Relaxed structures: ZnSiN2

In ZnSiN2, a fraction x of the Zn atoms was replaced by Mg. Every composition used one cell of 16 atoms with 4 of these sites, and the atoms and the lattice relaxed.

MgZnSi2N4 (P2/m), relaxed in PBE (Quantum ESPRESSO):
{"group": "P2/m", "cell": {"a": 4.923, "b": 2.849, "c": 5.223, "beta": 108.06}, "sites": [["Mg", "1f", 0, 0.5, 0.5], ["N", "2m", 0.2654, 0, 0.791], ["N", "2n", 0.2337, 0.5, 0.2018], ["Si", "1a", 0, 0, 0], ["Si", "1e", 0.5, 0.5, 0], ["Zn", "1g", 0.5, 0, 0.5]]}
